Relaxed structures: CsBrCl2

In CsBrCl2, every Cs atom was replaced by Na, K or Rb. Each began in the structure of CsBrCl2, and the atoms and the lattice relaxed within its symmetry.

CsBrCl2 (R-3m), relaxed in PBEsol (GPAW):
{"group": "R-3m", "cell": {"a": 6.135, "c": 11.742}, "sites": [["Br", "3b", 0, 0, 0.5], ["Cl", "6c", 0, 0, 0.296], ["Cs", "3a", 0, 0, 0]]}

CsBrCl2 (R-3m), relaxed in LDA (Quantum ESPRESSO):
{"group": "R-3m", "cell": {"a": 5.923, "c": 11.442}, "sites": [["Br", "3b", 0, 0, 0.5], ["Cl", "6c", 0, 0, 0.2922], ["Cs", "3a", 0, 0, 0]]}

CsBrCl2 (R-3m), relaxed in PBE0 (VASP):
{"group": "R-3m", "cell": {"a": 6.377, "c": 11.946}, "sites": [["Br", "3b", 0, 0, 0.5], ["Cl", "6c", 0, 0, 0.3006], ["Cs", "3a", 0, 0, 0]]}

NaBrCl2 (R-3m), unstable to distortion according to a learned potential, relaxed in LDA (Quantum ESPRESSO):
{"group": "R-3m", "cell": {"a": 5.367, "c": 11.448}, "sites": [["Br", "3b", 0, 0, 0.5], ["Cl", "6c", 0, 0, 0.2925], ["Na", "3a", 0, 0, 0]]}

NaBrCl2 (R-3m), unstable to distortion according to a learned potential, relaxed in r2SCAN (VASP) (doubtful: it relaxed to a cell whose proportions differ from the given one's by over 8%):
{"group": "R-3m", "cell": {"a": 5.775, "c": 10.94}, "sites": [["Br", "3b", 0, 0, 0.5], ["Cl", "6c", 0, 0, 0.2811], ["Na", "3a", 0, 0, 0]]}

KBrCl2 (R-3m), unstable to distortion according to a learned potential, relaxed in PBEsol (GPAW):
{"group": "R-3m", "cell": {"a": 5.794, "c": 11.471}, "sites": [["Br", "3b", 0, 0, 0.5], ["Cl", "6c", 0, 0, 0.2915], ["K", "3a", 0, 0, 0]]}

KBrCl2 (R-3m), unstable to distortion according to a learned potential, relaxed in LDA (Quantum ESPRESSO):
{"group": "R-3m", "cell": {"a": 5.591, "c": 11.191}, "sites": [["Br", "3b", 0, 0, 0.5], ["Cl", "6c", 0, 0, 0.2881], ["K", "3a", 0, 0, 0]]}

KBrCl2 (R-3m), unstable to distortion according to a learned potential, relaxed in r2SCAN (VASP):
{"group": "R-3m", "cell": {"a": 5.897, "c": 11.465}, "sites": [["Br", "3b", 0, 0, 0.5], ["Cl", "6c", 0, 0, 0.2905], ["K", "3a", 0, 0, 0]]}

KBrCl2 (R-3m), unstable to distortion according to a learned potential, relaxed in PBE0 (VASP):
{"group": "R-3m", "cell": {"a": 6.022, "c": 11.509}, "sites": [["Br", "3b", 0, 0, 0.5], ["Cl", "6c", 0, 0, 0.2933], ["K", "3a", 0, 0, 0]]}

KBrCl2 (R-3m), unstable to distortion according to a learned potential, relaxed in HSE06 (VASP):
{"group": "R-3m", "cell": {"a": 6.033, "c": 11.516}, "sites": [["Br", "3b", 0, 0, 0.5], ["Cl", "6c", 0, 0, 0.2934], ["K", "3a", 0, 0, 0]]}

RbBrCl2 (R-3m), relaxed in PBEsol (GPAW):
{"group": "R-3m", "cell": {"a": 5.941, "c": 11.587}, "sites": [["Br", "3b", 0, 0, 0.5], ["Cl", "6c", 0, 0, 0.2934], ["Rb", "3a", 0, 0, 0]]}

RbBrCl2 (R-3m), relaxed in LDA (Quantum ESPRESSO):
{"group": "R-3m", "cell": {"a": 5.735, "c": 11.292}, "sites": [["Br", "3b", 0, 0, 0.5], ["Cl", "6c", 0, 0, 0.2897], ["Rb", "3a", 0, 0, 0]]}

RbBrCl2 (R-3m), relaxed in PBE0 (VASP):
{"group": "R-3m", "cell": {"a": 6.165, "c": 11.695}, "sites": [["Br", "3b", 0, 0, 0.5], ["Cl", "6c", 0, 0, 0.2964], ["Rb", "3a", 0, 0, 0]]}

RbBrCl2 (R-3m), held on the lattice of CsBrCl2, relaxed in PBEsol (GPAW):
{"group": "R-3m", "cell": {"a": 6.135, "c": 11.742}, "sites": [["Br", "3b", 0, 0, 0.5], ["Cl", "6c", 0, 0, 0.2956], ["Rb", "3a", 0, 0, 0]]}

RbBrCl2 (R-3m), held on the lattice of CsBrCl2, relaxed in LDA (Quantum ESPRESSO):
{"group": "R-3m", "cell": {"a": 5.923, "c": 11.443}, "sites": [["Br", "3b", 0, 0, 0.5], ["Cl", "6c", 0, 0, 0.2918], ["Rb", "3a", 0, 0, 0]]}

RbBrCl2 (R-3m), held on the lattice of CsBrCl2, relaxed in r2SCAN (VASP):
{"group": "R-3m", "cell": {"a": 6.247, "c": 11.878}, "sites": [["Br", "3b", 0, 0, 0.5], ["Cl", "6c", 0, 0, 0.2968], ["Rb", "3a", 0, 0, 0]]}

RbBrCl2 (R-3m), held on the lattice of CsBrCl2, relaxed in PBE0 (VASP):
{"group": "R-3m", "cell": {"a": 6.375, "c": 11.949}, "sites": [["Br", "3b", 0, 0, 0.5], ["Cl", "6c", 0, 0, 0.3001], ["Rb", "3a", 0, 0, 0]]}

RbBrCl2 (R-3m), held on the lattice of CsBrCl2, relaxed in HSE06 (VASP):
{"group": "R-3m", "cell": {"a": 6.387, "c": 11.965}, "sites": [["Br", "3b", 0, 0, 0.5], ["Cl", "6c", 0, 0, 0.3004], ["Rb", "3a", 0, 0, 0]]}
